Relaxed structures: Cu2ZnSnSe4

In Cu2ZnSnSe4, one Se atom in 16 was replaced by C, O or Si. All runs used one cell of 32 atoms, in which the atoms and the lattice relaxed.

C substituting for Se in Cu2ZnSnSe4 (I-42m), 1 in 16, relaxed in r2SCAN:
32
Lattice="5.5785 5.5785 0 -5.6043 5.6043 0.0037 -0.0166 5.5952 11.431" pbc="T T T"
Sn -2.812 8.39 0.013
Se 1.325 4.253 1.529
Se 4.234 6.923 1.509
Se 1.326 9.831 1.545
Se -1.355 6.934 1.568
Cu -0.003 2.791 2.898
Cu -2.814 5.582 2.926
Cu 2.788 5.581 2.898
Cu -0.004 8.393 2.926
Se -1.481 4.099 4.247
Se -4.184 7.028 4.248
Se 1.479 7.059 4.247
Se -1.449 9.763 4.248
Sn -0.002 5.581 5.727
Zn -2.857 8.436 5.739
Sn -0.222 11.379 5.918
Zn 2.999 8.158 5.965
C -1.457 12.615 7.119
Se 1.423 9.734 7.175
Se -1.469 7.048 7.261
Se -4.191 9.769 7.341
Cu -2.497 11.556 8.313
Cu -0.399 13.654 8.313
Cu 0.017 8.43 8.575
Cu 2.727 11.14 8.575
Se -1.405 9.9 9.83
Se 1.257 12.562 9.83
Se 1.38 6.919 9.856
Se 4.238 9.777 9.856
Sn -2.828 8.406 11.39
Zn -5.607 11.185 11.399
Zn -0.036 11.193 11.404

C substituting for Se in Cu2ZnSnSe4 (I-42m), 1 in 16, relaxed in PBEsol:
32
Lattice="5.5384 5.5384 0 -5.5713 5.5713 0.0031 -0.0196 5.558 11.3361" pbc="T T T"
Sn -2.798 8.337 0.012
Se 1.302 4.237 1.533
Se 4.216 6.86 1.515
Se -1.34 6.879 1.576
Se 1.304 9.772 1.552
Cu -0.005 2.773 2.871
Cu -2.796 5.545 2.903
Cu 2.766 5.543 2.871
Cu -0.007 8.334 2.903
Se -1.487 4.056 4.197
Se -4.152 6.992 4.196
Se 1.482 7.026 4.197
Se -1.454 9.69 4.196
Sn -0.006 5.545 5.677
Zn -2.848 8.387 5.702
Zn 2.976 8.101 5.925
Sn -0.227 11.304 5.868
Se 1.415 9.662 7.127
C -1.457 12.534 7.078
Se -1.473 7.011 7.219
Se -4.165 9.704 7.31
Cu -2.511 11.467 8.242
Cu -0.39 13.587 8.242
Cu 0.008 8.375 8.511
Cu 2.702 11.069 8.511
Se 1.362 6.862 9.746
Se 4.215 9.715 9.746
Se -1.402 9.85 9.72
Se 1.227 12.479 9.72
Sn -2.81 8.349 11.296
Zn -5.572 11.11 11.298
Zn -0.044 11.121 11.304

C substituting for Se in Cu2ZnSnSe4 (I-42m), 1 in 16, relaxed in r2SCAN+rVV10:
32
Lattice="5.5495 5.5495 0 -5.5775 5.5775 0.0052 -0.0193 5.5688 11.3767" pbc="T T T"
Sn -2.799 8.349 0.016
Se 1.314 4.236 1.523
Se 4.214 6.885 1.503
Se 1.315 9.784 1.542
Se -1.346 6.895 1.566
Cu -0.004 2.777 2.884
Cu -2.8 5.554 2.915
Cu 2.773 5.553 2.884
Cu -0.004 8.349 2.915
Se -1.479 4.073 4.227
Se -4.161 6.996 4.226
Se 1.476 7.028 4.227
Se -1.446 9.711 4.226
Sn -0.005 5.555 5.701
Zn -2.848 8.397 5.72
Zn 2.98 8.119 5.941
Sn -0.222 11.321 5.889
Se 1.416 9.683 7.139
C -1.452 12.551 7.09
Se -1.467 7.017 7.232
Se -4.173 9.722 7.319
Cu -2.5 11.495 8.271
Cu -0.396 13.599 8.271
Cu 0.014 8.39 8.538
Cu 2.709 11.085 8.538
Se 1.37 6.882 9.804
Se 4.217 9.729 9.804
Se -1.403 9.858 9.776
Se 1.241 12.502 9.776
Sn -2.817 8.367 11.336
Zn -5.582 11.131 11.344
Zn -0.041 11.14 11.347

O substituting for Se in Cu2ZnSnSe4 (I-42m), 1 in 16, relaxed in r2SCAN:
32
Lattice="5.6469 5.6469 0 -5.6281 5.6281 -0.0076 0.0171 5.6299 11.2222" pbc="T T T"
Zn -0.018 5.665 0.017
Sn -2.802 8.449 0.017
Se 4.277 7.017 1.393
Se 1.348 4.299 1.526
Se 1.353 9.941 1.517
Se -1.358 7.005 1.613
Cu -0.036 2.811 2.786
Cu 2.836 5.683 2.786
Cu -2.842 5.617 2.91
Cu 0.03 8.489 2.91
Se -1.486 4.101 4.195
Se -4.247 7.097 4.169
Se 1.546 7.133 4.195
Se -1.45 9.894 4.169
Sn 0.009 5.638 5.608
Zn -2.828 8.475 5.617
Sn -0.106 11.399 5.801
Zn 3.031 8.263 5.867
O -1.362 12.656 6.872
Se -1.452 7.099 7.133
Se -4.18 9.827 7.153
Se 1.483 9.811 7.152
Cu -2.572 11.442 8.137
Cu -0.148 13.866 8.137
Cu 0.045 8.432 8.46
Cu 2.862 11.249 8.46
Se 1.492 6.959 9.645
Se 4.335 9.802 9.645
Se -1.334 9.98 9.644
Se 1.314 12.628 9.644
Zn 0.04 5.607 11.122
Sn -2.852 8.499 11.133

O substituting for Se in Cu2ZnSnSe4 (I-42m), 1 in 16, relaxed in PBEsol:
32
Lattice="5.6155 5.6155 0 -5.6099 5.6099 -0.0105 0.0133 5.6022 11.0985" pbc="T T T"
Zn -0.031 5.646 0.015
Sn -2.804 8.42 0.013
Se 4.259 6.972 1.389
Se 1.322 4.294 1.527
Se 1.326 9.905 1.522
Se -1.356 6.972 1.618
Cu -0.036 2.794 2.755
Cu 2.822 5.652 2.755
Cu -2.835 5.593 2.882
Cu 0.023 8.45 2.882
Se -1.496 4.071 4.123
Se -4.229 7.075 4.1
Se 1.545 7.112 4.123
Se -1.46 9.844 4.1
Sn 0.004 5.611 5.539
Zn -2.826 8.442 5.551
Zn 2.997 8.234 5.808
Sn -0.126 11.357 5.758
O -1.4 12.631 6.836
Se -1.462 7.077 7.07
Se -4.165 9.78 7.093
Se 1.479 9.752 7.094
Cu -2.567 11.382 8.034
Cu -0.151 13.798 8.034
Cu 0.043 8.382 8.372
Cu 2.849 11.188 8.372
Se 1.481 6.904 9.513
Se 4.327 9.75 9.513
Se -1.325 9.942 9.508
Se 1.289 12.556 9.508
Zn 0.039 5.576 10.996
Sn -2.849 8.465 11.007

O substituting for Se in Cu2ZnSnSe4 (I-42m), 1 in 16, relaxed in r2SCAN+rVV10:
32
Lattice="5.6204 5.6204 0 -5.6032 5.6032 -0.0077 0.0163 5.6041 11.1584" pbc="T T T"
Zn -0.022 5.642 0.019
Sn -2.791 8.411 0.02
Se 4.258 6.983 1.377
Se 1.337 4.283 1.522
Se 1.342 9.899 1.514
Se -1.351 6.971 1.613
Cu -0.041 2.797 2.766
Cu 2.824 5.662 2.766
Cu -2.831 5.59 2.899
Cu 0.03 8.451 2.899
Se -4.228 7.069 4.142
Se -1.449 9.849 4.142
Se -1.484 4.077 4.171
Se 1.543 7.105 4.171
Sn 0.008 5.612 5.575
Zn -2.819 8.439 5.589
Zn 3.013 8.228 5.841
Sn -0.101 11.342 5.768
O -1.359 12.599 6.833
Se -1.449 7.07 7.096
Se -4.163 9.783 7.123
Se 1.479 9.761 7.118
Cu -2.552 11.397 8.074
Cu -0.156 13.793 8.074
Cu 0.043 8.388 8.421
Cu 2.853 11.197 8.421
Se 1.492 6.92 9.585
Se 4.321 9.749 9.585
Se -1.329 9.94 9.584
Se 1.301 12.57 9.584
Zn 0.041 5.579 11.051
Sn -2.845 8.465 11.067

Si substituting for Se in Cu2ZnSnSe4 (I-42m), 1 in 16, relaxed in r2SCAN:
32
Lattice="5.6474 5.6474 0 -5.6877 5.6877 0.0243 -0.0442 5.6916 11.4691" pbc="T T T"
Sn -2.815 2.815 0.013
Sn -2.854 8.501 0.024
Zn -0.05 11.345 0.084
Se 1.352 4.296 1.509
Se -1.369 7.016 1.534
Se 1.354 9.941 1.545
Se 4.283 7.012 1.6
Cu 0.033 2.836 2.904
Cu 2.811 5.615 2.904
Cu -2.839 5.659 2.88
Cu -0.012 8.486 2.88
Se -1.475 4.183 4.2
Se -4.214 7.103 4.218
Se 1.464 7.122 4.2
Se -1.455 9.861 4.218
Sn -0.047 5.695 5.721
Zn -2.851 8.498 5.693
Zn 2.83 8.465 5.805
Sn -0.18 11.475 5.851
Se 1.405 9.89 7.211
Se -1.501 7.148 7.278
Se -4.243 9.89 7.252
Si -1.601 12.896 7.46
Cu -0.027 8.559 8.58
Cu 2.736 11.322 8.58
Cu -2.91 11.412 8.603
Cu -0.117 14.204 8.603
Se 1.275 7.06 9.947
Se -1.442 10.004 9.889
Se 4.235 10.02 9.947
Se 1.291 12.737 9.889
Zn -0.059 11.354 11.429

Si substituting for Se in Cu2ZnSnSe4 (I-42m), 1 in 16, relaxed in PBEsol:
32
Lattice="5.6246 5.6246 0 -5.6566 5.6566 0.0248 -0.0407 5.6654 11.349" pbc="T T T"
Sn -2.831 8.455 0.025
Zn -0.039 11.288 0.084
Se 1.339 4.286 1.514
Se -1.346 6.97 1.548
Se 1.349 9.9 1.546
Se 4.28 6.969 1.608
Cu -2.821 5.625 2.848
Cu -0.001 8.446 2.848
Cu 0.039 2.819 2.868
Cu 2.805 5.585 2.868
Se -1.472 4.145 4.136
Se 1.48 7.096 4.136
Se -4.183 7.066 4.161
Se -1.442 9.808 4.161
Zn -2.829 8.454 5.632
Sn -0.044 5.669 5.659
Zn 2.824 8.425 5.736
Sn -0.181 11.43 5.802
Se 1.415 9.834 7.15
Se -1.499 7.124 7.225
Se -4.203 9.828 7.187
Si -1.598 12.847 7.429
Cu -0.027 8.522 8.485
Cu -2.917 11.344 8.526
Cu 2.727 11.277 8.485
Cu -0.095 14.166 8.526
Se 1.257 7.024 9.818
Se -1.421 9.973 9.757
Se 4.226 9.992 9.818
Se 1.276 12.671 9.757
Zn -0.053 11.302 11.31
Sn -2.835 8.46 11.355

Si substituting for Se in Cu2ZnSnSe4 (I-42m), 1 in 16, relaxed in r2SCAN+rVV10:
32
Lattice="5.6203 5.6203 0 -5.6598 5.6598 0.0253 -0.0448 5.6651 11.4133" pbc="T T T"
Sn -2.799 2.799 0.012
Zn -0.05 11.291 0.088
Se 1.344 4.277 1.501
Se -1.358 6.978 1.53
Se 1.348 9.893 1.538
Se 4.264 6.976 1.601
Cu 0.038 2.823 2.89
Cu -2.823 5.629 2.865
Cu 2.798 5.582 2.89
Cu -0.008 8.443 2.865
Se -1.468 4.158 4.178
Se -4.19 7.065 4.197
Se 1.463 7.088 4.178
Se -1.445 9.81 4.197
Sn -0.049 5.67 5.694
Zn -2.836 8.457 5.665
Zn 2.814 8.427 5.775
Sn -0.187 11.427 5.827
Se -1.497 7.117 7.249
Se -4.219 9.839 7.216
Se 1.397 9.843 7.175
Si -1.6 12.841 7.436
Cu -0.027 8.52 8.538
Cu 2.72 11.268 8.538
Cu -2.907 11.353 8.564
Cu -0.113 14.148 8.564
Se -1.436 9.959 9.836
Se 1.281 12.677 9.836
Se 1.262 7.025 9.896
Se 4.216 9.979 9.896
Zn -0.06 11.3 11.371
Sn -2.882 14.123 11.437
